Relaxed structures from a DFT study of interstitial As in LiNbO3 (R3c)

They can include metastable forms and reference structures, such as a clean host or a free molecule. Learned potentials proposed many of the starting structures, and made any amorphous part.

A periodic cell (AsLi16Nb16O48, charge +1), relaxed in r2SCAN:
81
Lattice="-5.1376 -8.8986 0 -10.2753 0 0 -5.1376 -2.9662 -9.2559" pbc="T T T"
Li -7.734 -7.401 -9.202
Nb -12.64 -10.361 -8.803
Nb -18.017 -10.36 -8.556
Nb -15.458 -5.886 -8.582
Nb -10.251 -5.892 -8.595
O -12.038 -8.77 -7.958
Li -15.453 -8.838 -7.949
O -11.975 -5.943 -7.759
O -9.389 -10.569 -7.676
O -17.339 -8.803 -7.661
O -14.417 -7.251 -7.742
O -9.347 -7.248 -7.662
O -14.732 -4.364 -7.69
O -9.606 -4.291 -7.712
O -6.826 -6.095 -7.636
O -11.809 -2.769 -7.628
O -6.733 -2.792 -7.638
O -14.329 -10.252 -7.379
Li -10.254 -8.895 -6.99
Li -12.873 -4.342 -6.96
Li -7.758 -4.405 -6.927
Nb -12.788 -7.196 -6.428
Nb -7.727 -7.406 -6.23
Nb -10.318 -3.014 -6.206
Nb -5.152 -3.029 -6.249
As -13.332 -9.604 -5.989
O -8.771 -8.791 -5.384
O -11.261 -7.603 -5.358
O -13.558 -5.71 -5.362
O -13.724 -3.102 -5.366
O -10.879 -10.374 -5.338
O -8.478 -5.882 -5.347
O -11.264 -4.355 -5.316
O -6.148 -4.342 -5.32
O -8.646 -3.261 -5.324
O -16.086 -10.361 -5.248
O -14.187 -8.228 -5.21
O -6.254 -7.529 -5.144
Li -7.739 -10.379 -4.66
Li -15.395 -5.99 -4.688
Li -10.322 -5.962 -4.629
Li -7.317 -1.882 -4.294
Nb -10.256 -8.916 -3.963
Nb -12.897 -4.435 -3.973
Nb -15.525 -8.933 -3.852
Nb -7.764 -4.559 -3.896
O -11.988 -9.191 -3.133
O -9.665 -7.355 -3.061
O -6.941 -9.046 -3.003
O -6.774 -5.853 -2.963
O -11.922 -5.819 -3.036
O -9.45 -4.641 -3.022
O -4.295 -4.592 -3.033
O -7.073 -3.032 -2.954
O -12.195 -2.888 -3.032
O -4.188 -1.37 -3.016
O -9.331 -1.339 -2.964
Li -12.893 -7.494 -2.87
O -14.795 -7.365 -2.941
Li -7.799 -7.415 -2.441
Li -10.291 -2.964 -2.343
Li -5.212 -2.962 -2.286
Nb -10.371 -5.936 -1.655
Nb -5.047 -5.867 -1.666
Nb -7.735 -1.474 -1.592
Nb -2.603 -1.499 -1.629
O -6.045 -7.355 -0.777
O -6.023 -1.649 -0.784
O -13.5 -8.841 -0.681
O -8.437 -8.847 -0.699
O -13.736 -6.061 -0.671
O -8.673 -6.144 -0.742
O -10.994 -4.425 -0.668
O -5.809 -4.371 -0.737
O -3.568 -2.858 -0.717
O -8.742 -2.837 -0.737
O -11.2 -1.648 -0.719
O -11.209 -7.278 -0.613
Li -7.715 -4.456 -0.171
Li -5.179 -0.055 -0.063
Li -10.204 -0.028 -0.012

A periodic cell (AsLi16Nb16O48, charge +3), relaxed in r2SCAN:
81
Lattice="-5.1376 -8.8986 0 -10.2753 0 0 -5.1376 -2.9662 -9.2559" pbc="T T T"
Nb -18.013 -10.332 -8.594
Nb -12.91 -10.32 -8.553
Nb -15.494 -5.99 -8.628
Nb -10.307 -5.913 -8.498
O -14.701 -4.401 -7.758
O -14.57 -10.541 -7.663
O -9.431 -10.521 -7.72
O -17.317 -8.813 -7.676
O -14.471 -7.253 -7.699
O -12.018 -6.067 -7.669
O -6.859 -6.076 -7.659
O -9.659 -4.357 -7.682
O -11.924 -2.813 -7.684
O -6.771 -2.825 -7.696
O -12.226 -8.815 -7.642
O -9.343 -7.297 -7.644
Li -10.344 -8.899 -6.979
Li -7.792 -4.385 -6.999
Li -15.405 -8.881 -6.93
Li -12.849 -4.432 -6.927
Nb -5.117 -3.081 -6.513
Nb -7.708 -7.413 -6.318
Nb -12.878 -7.312 -6.254
Nb -10.385 -2.918 -6.271
O -16.119 -10.278 -5.355
O -8.718 -8.789 -5.364
O -13.997 -8.574 -5.371
O -13.583 -5.802 -5.357
O -11.375 -4.288 -5.369
O -6.152 -4.241 -5.367
O -8.713 -3.288 -5.399
O -10.917 -10.38 -5.31
O -11.228 -7.611 -5.329
O -16.391 -7.528 -5.327
O -8.468 -5.913 -5.349
O -13.86 -3.125 -5.338
Li -10.402 -5.892 -4.673
Li -5.16 -5.878 -4.651
Li -12.837 -1.519 -4.665
As -7.555 -1.471 -4.564
Nb -10.125 -8.823 -3.98
Nb -7.839 -4.587 -4.009
Li -5.145 -2.989 -3.993
Nb -15.502 -8.801 -3.92
Nb -12.872 -4.42 -3.917
O -12.004 -9.166 -3.216
O -7.061 -2.812 -3.249
O -4.33 -4.502 -3.051
O -12.211 -2.867 -3.054
O -9.291 -1.297 -3.082
O -6.895 -9.043 -3.046
O -14.787 -7.291 -3.033
O -9.596 -7.326 -3.011
O -11.896 -5.798 -3.048
O -6.764 -5.775 -3.036
O -9.448 -4.611 -3.037
O -4.253 -1.408 -3.03
Li -12.884 -7.42 -2.419
Li -10.316 -2.917 -2.418
Li -7.714 -7.39 -2.239
Li -5.122 -2.914 -1.917
Nb -10.336 -5.917 -1.606
Nb -5.181 -5.871 -1.605
Nb -7.773 -1.462 -1.554
Nb -2.604 -1.448 -1.601
O -13.578 -8.804 -0.767
O -11.329 -7.301 -0.768
O -8.745 -2.861 -0.784
O -8.428 -8.804 -0.748
O -6.194 -7.222 -0.739
O -13.779 -6.067 -0.736
O -8.672 -6.076 -0.712
O -11.045 -4.365 -0.735
O -5.866 -4.325 -0.727
O -3.61 -2.799 -0.687
O -11.199 -1.63 -0.747
O -6.088 -1.644 -0.737
Li -5.207 -8.833 -0.191
Li -2.658 -4.415 -0.078
Li -10.297 -8.89 -0.026
Li -7.733 -4.426 -0.013

A periodic cell (AsLi16Nb16O48, atomic moments summing to 0.7 μB), relaxed in r2SCAN:
81
Lattice="-5.1376 -8.8986 0 -10.2753 0 0 -5.1376 -2.9662 -9.2559" pbc="T T T"
Li -7.715 -7.396 -9.248
Li -10.279 -2.973 -9.228
Nb -12.728 -10.358 -8.664
Nb -18.027 -10.38 -8.575
Nb -15.446 -5.865 -8.584
Nb -10.222 -5.932 -8.599
Li -15.434 -8.824 -8.141
O -12.106 -8.779 -7.843
O -9.406 -10.536 -7.676
O -17.296 -8.832 -7.701
O -9.273 -7.276 -7.667
O -14.4 -7.206 -7.728
O -6.816 -6.097 -7.659
O -11.935 -6.009 -7.716
O -9.599 -4.359 -7.705
O -14.757 -4.323 -7.709
O -11.875 -2.843 -7.669
O -6.751 -2.83 -7.651
O -14.511 -10.451 -7.607
Li -10.278 -8.86 -6.971
Li -12.911 -4.403 -6.989
Li -7.761 -4.424 -6.914
Nb -12.773 -7.214 -6.316
Nb -7.66 -7.452 -6.246
Nb -10.379 -3.033 -6.225
Nb -5.158 -2.972 -6.242
As -13.825 -9.411 -5.937
O -13.602 -5.655 -5.5
O -10.98 -10.316 -5.372
O -8.679 -8.805 -5.379
O -11.106 -7.593 -5.446
O -8.377 -5.917 -5.355
O -11.285 -4.437 -5.351
O -8.659 -3.227 -5.364
O -16.309 -7.594 -5.297
O -6.148 -4.312 -5.337
O -13.768 -3.079 -5.34
O -16.251 -10.518 -5.232
Li -10.241 -5.971 -4.679
Li -15.405 -5.927 -4.671
O -13.606 -8.043 -4.611
Li -2.633 -1.479 -4.583
Li -7.451 -1.74 -4.318
Nb -15.412 -8.938 -3.95
Nb -10.258 -8.898 -3.981
Nb -12.879 -4.45 -3.969
Nb -7.757 -4.499 -3.922
O -9.612 -7.349 -3.082
O -11.948 -5.864 -3.064
O -4.299 -4.657 -3.069
O -9.459 -4.626 -3.069
O -4.162 -1.374 -3.07
O -11.889 -9.169 -3.038
O -6.882 -9.12 -3.047
O -6.798 -5.814 -2.994
O -12.194 -2.965 -3.02
O -7.043 -2.97 -3.003
O -9.268 -1.364 -3.01
O -14.967 -7.406 -2.801
Li -12.979 -7.527 -2.739
Li -7.696 -7.437 -2.371
Li -5.16 -2.966 -2.306
Li -10.289 -2.948 -2.342
Nb -10.346 -5.949 -1.691
Nb -2.587 -1.443 -1.657
Nb -5.105 -5.887 -1.634
Nb -7.702 -1.484 -1.574
O -3.576 -2.855 -0.765
O -11.18 -1.66 -0.76
O -13.531 -8.828 -0.722
O -8.431 -8.848 -0.717
O -11.24 -7.27 -0.656
O -6.168 -7.284 -0.72
O -13.761 -6.068 -0.674
O -8.709 -6.119 -0.714
O -10.964 -4.439 -0.677
O -5.857 -4.355 -0.73
O -8.715 -2.842 -0.736
O -6.019 -1.633 -0.739
Li -15.403 -8.893 -0.063
Li -7.718 -4.443 -0.05

A periodic cell (AsLi38Nb38O114, charge -1), relaxed in r2SCAN:
191
Lattice="7.7065 10.3818 4.6279 12.8441 -1.4831 -4.6279 -5.1376 11.8649 -4.6279" pbc="T T T"
O 8.405 8.964 -7.668
O 6.184 10.5 -7.7
O 8.585 11.717 -7.643
Li 5.135 8.915 -6.946
Li 10.249 8.903 -6.926
Li 7.673 13.356 -6.93
Nb 10.252 14.813 -6.252
Nb 10.286 5.931 -6.246
Nb 2.536 10.379 -6.199
Nb 7.687 10.384 -6.241
O 12.164 3.028 -5.374
O 11.961 5.761 -5.364
O 4.434 7.486 -5.356
O 9.605 7.491 -5.364
O 6.709 9.019 -5.358
O -0.888 10.203 -5.352
O 9.382 10.198 -5.363
O 7.002 11.916 -5.353
O 4.14 13.444 -5.354
O 9.272 13.444 -5.353
O 6.781 14.632 -5.375
O 11.954 14.664 -5.383
O 9.309 4.595 -5.346
O 6.813 5.846 -5.345
O 1.574 8.991 -5.333
O 11.888 9.044 -5.303
O 4.239 10.195 -5.343
O 1.868 11.919 -5.344
O 12.172 11.881 -5.294
O 9.556 16.292 -5.307
O 11.83 17.921 -5.341
Li -0.015 11.878 -4.655
Li 5.127 11.851 -4.651
Li 10.279 2.971 -4.624
Li 2.567 7.412 -4.606
Li 7.707 7.431 -4.61
Li 12.862 7.418 -4.593
Li 10.273 11.847 -4.606
Li 7.661 16.261 -4.614
Li 12.857 16.352 -4.602
Li 15.412 20.747 -4.621
Nb 10.325 0.01 -3.977
Nb 12.824 4.447 -3.926
Nb 7.668 4.454 -3.941
Nb -0.01 8.896 -3.915
Nb 5.124 8.908 -3.919
Nb 10.244 8.889 -3.934
Nb 7.716 13.339 -3.932
Nb -2.587 13.354 -3.901
Nb 2.571 13.365 -3.936
Nb 12.832 13.44 -3.948
Nb 10.233 17.723 -3.904
Nb 15.441 17.815 -3.938
Li 12.854 10.481 -3.291
O 10.953 1.554 -3.069
O 8.665 3.071 -3.086
O 11.147 4.263 -3.058
O 3.239 6.028 -3.057
O 8.375 6.013 -3.064
O 13.503 5.989 -3.067
O 11.265 7.527 -3.052
O 0.691 10.442 -3.055
O 5.832 10.445 -3.058
O 10.944 10.452 -3.062
O 13.912 12.109 -3.128
O 6.013 13.169 -3.061
O 16.347 13.266 -3.057
O 13.539 14.952 -3.063
O 16.424 16.444 -3.052
O 3.421 17.601 -3.069
O 13.742 17.637 -3.059
O 8.721 -0.318 -3.015
O 13.826 3.081 -3.04
O 3.499 3.152 -2.971
O 6.023 4.278 -3.015
O 0.974 7.535 -3.032
O 6.112 7.54 -3.036
O 3.446 8.732 -3.044
O 8.592 8.733 -3.042
O -1.684 8.753 -3.038
O 13.79 8.77 -3.005
O -1.604 11.97 -3.024
O 3.547 11.986 -3.045
O 8.691 11.993 -3.034
O 0.886 13.178 -3.047
O 11.18 13.177 -3.032
O -1.88 14.885 -3.012
O 3.262 14.878 -3.03
O 8.373 14.881 -3.049
O 0.974 16.441 -3.045
O 6.104 16.399 -3.045
O 11.253 16.383 -3.038
O 8.548 17.61 -3.032
O 10.944 19.234 -2.983
O 5.547 1.551 -2.832
Li 7.609 1.382 -2.718
Li 0.014 5.935 -2.298
Li 5.106 5.919 -2.29
Li 10.224 5.898 -2.318
Li 15.366 5.971 -2.297
Li 2.569 10.38 -2.345
Li 7.709 10.379 -2.286
Li 5.132 14.824 -2.303
Li 10.262 14.808 -2.276
Li 0.027 14.854 -2.32
Li 15.4 14.893 -2.311
Li 7.693 19.293 -2.302
Nb -0.013 11.871 -1.654
Nb 5.151 2.938 -1.566
Nb 10.234 2.945 -1.617
Nb 0.028 2.977 -1.623
Nb 2.561 7.423 -1.604
Nb 7.69 7.391 -1.612
Nb 12.74 7.356 -1.572
Nb 18.008 7.353 -1.637
Nb 5.158 11.905 -1.649
Nb 10.308 11.859 -1.6
Nb 15.454 12.026 -1.644
Nb 2.579 16.331 -1.609
Nb 7.695 16.327 -1.606
Nb 12.852 16.347 -1.6
Nb 5.167 20.82 -1.632
As 14.545 9.793 -1.244
O 11.794 5.941 -0.751
O 4.155 10.47 -0.799
O 17.174 11.674 -0.821
O 4.465 13.427 -0.762
O 14.685 13.622 -0.825
O 1.559 14.965 -0.777
O 1.877 0.071 -0.705
O 1.674 2.811 -0.706
O 6.807 2.84 -0.659
O 9.539 4.472 -0.745
O 4.406 4.567 -0.722
O 1.575 6.054 -0.73
O 6.697 6.053 -0.729
O 14.44 7.059 -0.727
O 9.364 7.207 -0.727
O 4.234 7.268 -0.727
O 17.412 8.917 -0.724
O 1.873 8.974 -0.737
O 7.041 8.964 -0.744
O 9.281 10.518 -0.738
O 19.621 10.49 -0.744
O 1.639 11.692 -0.721
O 6.808 11.697 -0.739
O 11.942 11.722 -0.663
O 9.612 13.419 -0.742
O 6.718 14.935 -0.746
O 11.867 14.977 -0.706
O 4.259 16.159 -0.74
O 9.37 16.156 -0.745
O 1.876 17.853 -0.726
O 7.003 17.852 -0.717
O 4.129 19.421 -0.747
O 1.7 20.568 -0.75
O 4.12 1.645 -0.615
O 11.979 8.766 -0.595
Li 2.557 4.462 -0.03
Li 7.685 4.476 0.025
Li 5.195 8.86 -0.003
Li 2.554 13.364 -0.024
Li 7.729 13.35 0.002
Li 5.115 17.839 -0.026
Li 10.181 8.895 0.056
O 14.723 11.211 0.114
Li 12.854 13.368 0.052
Li 15.798 8.602 0.289
Nb 12.883 10.349 0.603
Nb 2.702 10.401 0.618
Nb 5.089 5.892 0.691
Nb 10.257 5.907 0.712
Nb 7.702 10.387 0.705
Nb 10.278 14.846 0.707
Nb 5.18 14.853 0.692
O 3.351 11.998 1.375
O 3.43 5.779 1.615
O 10.931 7.395 1.635
O 5.818 7.471 1.555
O 3.568 9.024 1.588
O 8.678 9.014 1.572
O 13.85 9.029 1.641
O 11.13 10.138 1.593
O 6.024 10.206 1.562
O 8.41 11.933 1.568
O 6.14 13.475 1.567
O 8.582 14.672 1.567
O 5.86 16.393 1.576
Li 7.729 7.418 2.32
Li 10.33 11.837 2.281
Li 5.144 11.886 2.297

A periodic cell (AsLi38Nb38O114, charge +1), relaxed in r2SCAN:
191
Lattice="7.7065 10.3818 4.6279 12.8441 -1.4831 -4.6279 -5.1376 11.8649 -4.6279" pbc="T T T"
Li 7.731 10.394 -9.225
O 6.124 10.491 -7.676
O 8.582 11.683 -7.688
O 8.399 8.948 -7.646
Li 5.143 8.889 -6.939
Li 10.272 8.894 -6.93
Li 7.707 13.357 -6.915
Nb 10.248 5.918 -6.268
Nb 2.564 10.405 -6.228
Nb 7.676 10.399 -6.237
Nb 10.283 14.829 -6.242
O 12.07 2.949 -5.47
O 11.961 5.692 -5.463
O 9.272 4.561 -5.367
O 6.819 5.763 -5.354
O 4.449 7.476 -5.374
O 1.561 9.026 -5.387
O 6.697 9.023 -5.357
O 11.807 9.034 -5.356
O -0.881 10.211 -5.352
O 9.355 10.255 -5.374
O 1.863 11.928 -5.354
O 6.997 11.941 -5.362
O 12.179 11.914 -5.362
O 4.118 13.483 -5.382
O 9.264 13.487 -5.37
O 11.952 14.642 -5.353
O 6.805 14.668 -5.356
O 9.663 16.432 -5.394
O 9.61 7.466 -5.343
O 4.232 10.218 -5.347
O 11.968 17.983 -5.255
Li 2.542 7.41 -4.814
Li 12.611 7.427 -4.663
Li 10.183 2.921 -4.627
Li 7.699 7.413 -4.638
Li 0.008 11.882 -4.621
Li 5.107 11.894 -4.639
Li 10.272 11.897 -4.642
Li 7.73 16.318 -4.636
Li 12.874 16.318 -4.606
Nb 12.709 4.255 -4.109
Nb 10.272 0.008 -3.908
Nb 7.714 4.458 -3.913
Nb -0.011 8.906 -3.939
Nb 5.137 8.895 -3.933
Nb 10.207 8.939 -3.931
Nb -2.581 13.331 -3.925
Nb 2.59 13.371 -3.937
Nb 7.682 13.354 -3.921
Nb 12.85 13.357 -3.925
Nb 10.278 17.805 -3.854
Nb 15.423 17.805 -3.911
As 14.588 5.869 -3.725
O 3.374 5.933 -3.201
O 3.555 3.063 -3.059
O 8.665 3.072 -3.05
O 13.824 3.122 -3.058
O 6.032 4.255 -3.061
O 12.928 6.12 -3.051
O 1.019 7.519 -3.122
O 8.518 8.759 -3.063
O 10.956 10.504 -3.088
O 3.572 11.986 -3.067
O 8.68 12.002 -3.052
O 13.841 11.98 -3.052
O 11.167 13.182 -3.066
O 8.379 14.91 -3.073
O 13.542 14.897 -3.056
O 1.041 16.418 -3.068
O 16.413 16.418 -3.05
O 8.59 -0.177 -3.044
O 10.966 1.532 -3.043
O 5.84 1.551 -3.047
O 11.061 4.231 -3.042
O 8.397 6.009 -3.048
O 6.1 7.53 -3.042
O -1.675 8.72 -3.048
O 13.767 8.702 -2.999
O 3.436 8.752 -3.041
O 0.695 10.408 -3.025
O 5.808 10.429 -3.045
O 16.101 10.46 -3.043
O -1.573 11.967 -3.049
O 0.91 13.145 -3.038
O 6.017 13.164 -3.027
O 16.298 13.163 -3.04
O -1.903 14.861 -3.037
O 3.265 14.89 -3.039
O 6.119 16.433 -3.029
O 11.269 16.423 -3.031
O 3.457 17.638 -3.018
O 8.6 17.629 -3.024
O 13.756 17.614 -3.037
O 10.973 19.347 -3.016
O 11.13 7.709 -2.901
Li 0.002 5.92 -2.44
Li 2.582 10.437 -2.393
Li 10.267 14.824 -2.366
Li 7.733 1.49 -2.291
Li 5.241 5.87 -2.327
Li 10.312 5.939 -2.317
Li 7.671 10.424 -2.322
Li 12.853 10.377 -2.323
Li 0.015 14.826 -2.327
Li 5.127 14.826 -2.304
Li 15.41 14.823 -2.311
Li 7.71 19.284 -2.292
Nb 2.675 7.185 -1.904
Li 15.779 6.065 -1.85
Nb 10.309 11.817 -1.656
Nb 5.147 2.952 -1.61
Nb 10.282 3.018 -1.621
Nb 7.724 7.435 -1.623
Nb 18.069 7.471 -1.58
Nb 5.11 11.843 -1.617
Nb -0.024 11.861 -1.625
Nb 15.391 11.883 -1.593
Nb 2.564 16.318 -1.602
Nb 7.685 16.294 -1.607
Nb 12.852 16.302 -1.601
Nb 5.144 20.747 -1.6
Nb 12.833 7.477 -1.517
O 1.631 5.847 -1.059
O 4.476 4.501 -0.759
O 6.723 6.049 -0.761
O 4.081 10.455 -0.763
O 9.288 10.496 -0.757
O 6.792 11.661 -0.752
O 9.575 13.4 -0.792
O 11.873 14.909 -0.778
O 9.382 16.121 -0.76
O 1.884 0.051 -0.735
O 4.14 1.602 -0.729
O 1.664 2.768 -0.745
O 6.81 2.796 -0.719
O 9.58 4.531 -0.701
O 4.201 7.192 -0.73
O 14.55 7.238 -0.705
O 9.363 7.254 -0.71
O 6.998 8.952 -0.718
O 12.106 9.028 -0.72
O 17.315 8.978 -0.721
O 14.41 10.504 -0.735
O 19.564 10.48 -0.739
O 1.662 11.577 -0.738
O 11.948 11.717 -0.724
O 17.076 11.674 -0.732
O 4.425 13.372 -0.729
O 14.722 13.423 -0.735
O 1.573 14.946 -0.735
O 6.705 14.924 -0.742
O 4.246 16.11 -0.741
O 7.016 17.844 -0.736
O 1.89 17.861 -0.724
O 4.17 19.387 -0.716
O 1.766 20.61 -0.726
O 11.862 6.099 -0.646
O 1.75 8.571 -0.47
Li 2.612 4.394 -0.051
Li 7.664 13.309 -0.057
Li 7.711 4.449 0.016
Li 5.09 8.868 -0.002
Li 10.268 8.902 0.028
Li 15.427 8.921 0.022
Li 2.541 13.351 -0.004
Li 12.873 13.354 0.011
Li 5.139 17.767 -0.011
Nb 10.245 14.7 0.596
Nb 5.203 5.933 0.681
Nb 10.268 5.931 0.729
Nb 7.713 10.348 0.673
Nb 2.591 10.431 0.725
Nb 12.843 10.393 0.726
Nb 5.122 14.807 0.698
O 8.417 11.919 1.538
O 6.123 13.427 1.541
O 8.601 14.622 1.512
O 5.806 16.357 1.549
O 3.567 5.637 1.592
O 5.823 7.481 1.592
O 10.957 7.489 1.596
O 8.71 9.017 1.576
O 13.832 9.02 1.574
O 3.663 9.125 1.633
O 6.076 10.244 1.61
O 11.172 10.218 1.604
Li 7.723 7.407 2.337
Li 10.292 11.836 2.333
Li 5.121 11.88 2.343
Nb 7.72 13.255 2.949

A periodic cell (AsLi38Nb38O114, charge +3), relaxed in r2SCAN:
191
Lattice="7.7065 10.3818 4.6279 12.8441 -1.4831 -4.6279 -5.1376 11.8649 -4.6279" pbc="T T T"
O 8.397 8.966 -7.688
O 6.086 10.418 -7.67
O 8.579 11.691 -7.69
Li 10.28 8.887 -6.923
Li 7.734 13.367 -6.879
Li 5.202 8.922 -6.541
Nb 10.308 14.721 -6.303
Nb 10.275 5.936 -6.227
Nb 2.541 10.386 -6.183
Nb 7.725 10.379 -6.225
O 12.133 3.001 -5.363
O 9.284 4.584 -5.354
O 11.951 5.74 -5.371
O 6.816 5.789 -5.359
O 4.461 7.502 -5.358
O 9.6 7.49 -5.367
O 1.593 8.993 -5.381
O 11.859 9.025 -5.358
O -0.879 10.207 -5.373
O 4.241 10.2 -5.369
O 9.394 10.211 -5.357
O 1.882 11.928 -5.381
O 7.027 11.919 -5.37
O 12.169 11.93 -5.368
O 4.119 13.447 -5.404
O 9.284 13.446 -5.373
O 6.797 14.639 -5.36
O 11.959 14.652 -5.379
O 9.58 16.29 -5.365
O 11.9 17.962 -5.367
O 6.723 9.041 -5.319
Li 12.867 16.294 -4.65
Li 10.242 3.009 -4.623
Li 2.571 7.401 -4.613
Li 7.729 7.433 -4.609
Li 12.833 7.398 -4.649
Li 0.002 11.869 -4.599
Li 5.135 11.866 -4.626
Li 10.289 11.863 -4.609
Li 7.63 16.271 -4.647
Nb 10.51 0.059 -3.998
Nb 10.192 17.607 -4.041
Li 12.919 19.231 -4.015
Nb 12.829 4.429 -3.929
Nb 7.705 4.461 -3.916
Nb -0.018 8.896 -3.915
Nb 5.131 8.896 -3.857
Nb 10.267 8.913 -3.922
Nb -2.593 13.305 -3.948
Nb 2.586 13.362 -3.913
Nb 7.686 13.351 -3.92
Nb 12.846 13.368 -3.928
Nb 15.444 17.792 -3.929
O 10.981 19.407 -3.271
O 8.602 -0.298 -3.231
O 3.554 3.092 -3.058
O 8.712 3.082 -3.065
O 13.843 3.076 -3.06
O 6.028 4.27 -3.054
O 3.241 5.997 -3.057
O 8.398 6.003 -3.052
O 13.496 5.982 -3.086
O 0.988 7.543 -3.052
O 11.262 7.526 -3.06
O -1.688 8.728 -3.054
O 0.679 10.443 -3.057
O 3.563 11.983 -3.058
O 8.69 11.986 -3.055
O 13.857 12.017 -3.079
O 0.9 13.155 -3.062
O 16.305 13.202 -3.059
O -1.872 14.879 -3.078
O 8.383 14.893 -3.06
O 13.524 14.928 -3.061
O 0.993 16.414 -3.067
O 6.14 16.439 -3.052
O 3.463 17.608 -3.051
O 13.708 17.722 -3.05
O 11.01 1.534 -3.009
O 5.827 1.55 -3.037
O 11.154 4.251 -3.045
O 6.121 7.53 -3.028
O 3.445 8.733 -3.025
O 8.602 8.72 -3.048
O 13.742 8.727 -3.02
O 5.819 10.45 -3.034
O 10.964 10.443 -3.042
O 16.094 10.429 -3.008
O -1.588 11.99 -3.04
O 6.019 13.178 -3.049
O 11.173 13.174 -3.046
O 3.27 14.887 -3.046
O 11.276 16.435 -3.05
O 16.391 16.432 -3.038
O 8.606 17.633 -3.038
Li 7.741 1.476 -2.368
Li 5.133 5.928 -2.353
Li 15.353 5.924 -2.392
Li 10.26 5.924 -2.326
Li -0.006 5.971 -2.321
Li 2.562 10.39 -2.306
Li 7.695 10.377 -2.326
Li 12.858 10.418 -2.327
Li 0.038 14.793 -2.311
Li 5.142 14.838 -2.308
Li 10.265 14.819 -2.298
Li 15.41 14.858 -2.306
Li 7.707 19.282 -2.321
Nb 0.048 3.04 -1.687
Nb 5.162 2.909 -1.641
Nb 10.251 2.988 -1.594
Nb 2.543 7.415 -1.596
Nb 7.715 7.4 -1.6
Nb 12.783 7.392 -1.649
Nb -0.003 11.866 -1.61
Nb 5.128 11.88 -1.599
Nb 10.249 11.881 -1.629
Nb 15.436 11.952 -1.645
Nb 2.58 16.317 -1.603
Nb 7.703 16.313 -1.602
Nb 12.863 16.336 -1.614
Nb 5.162 20.758 -1.627
O 1.667 2.78 -0.752
O 4.423 4.493 -0.761
O 6.717 6.026 -0.764
O 11.811 6.029 -0.751
O 14.474 7.043 -0.823
O 19.59 10.475 -0.76
O 14.302 10.706 -0.763
O 14.743 13.48 -0.755
O 1.898 0.064 -0.741
O 4.143 1.601 -0.74
O 6.807 2.797 -0.725
O 9.568 4.504 -0.716
O 1.555 6.031 -0.748
O 4.234 7.228 -0.745
O 9.387 7.242 -0.722
O 17.386 8.847 -0.669
O 12.192 8.939 -0.707
O 1.867 8.951 -0.72
O 7.022 8.956 -0.749
O 4.132 10.512 -0.738
O 9.269 10.502 -0.746
O 17.079 11.638 -0.704
O 1.679 11.688 -0.726
O 6.809 11.694 -0.743
O 11.894 11.708 -0.699
O 4.44 13.417 -0.729
O 9.582 13.422 -0.749
O 6.716 14.946 -0.729
O 1.572 14.959 -0.746
O 11.856 14.979 -0.73
O 4.257 16.146 -0.739
O 9.381 16.137 -0.743
O 1.892 17.858 -0.731
O 7.026 17.861 -0.737
O 4.136 19.419 -0.736
O 1.616 20.57 -0.727
Li 5.126 8.904 -0.221
Li 2.52 4.432 -0.038
Li 7.71 4.458 0.014
Li 10.273 8.893 -0.012
Li 7.704 13.338 -0.038
Li 2.557 13.374 -0.026
Li 12.857 13.373 -0.026
Li 5.15 17.794 0.001
As 15.675 8.874 0.056
Nb 5.088 5.793 0.606
Nb 10.279 5.936 0.709
Nb 2.543 10.415 0.699
Nb 7.732 10.381 0.672
Nb 12.802 10.411 0.675
Nb 5.156 14.843 0.695
Nb 10.307 14.84 0.682
O 5.912 7.406 1.489
O 3.468 5.765 1.581
O 10.963 7.484 1.583
O 3.551 9.005 1.56
O 8.696 9.024 1.583
O 13.852 9.058 1.58
O 6.023 10.214 1.557
O 11.147 10.217 1.577
O 8.384 11.924 1.559
O 6.119 13.464 1.583
O 8.59 14.666 1.572
O 5.822 16.385 1.573
Li 7.793 7.369 2.307
Li 5.146 11.861 2.262
Li 10.26 11.87 2.304
Nb 5.224 8.711 2.704
Li 7.758 10.317 4.563
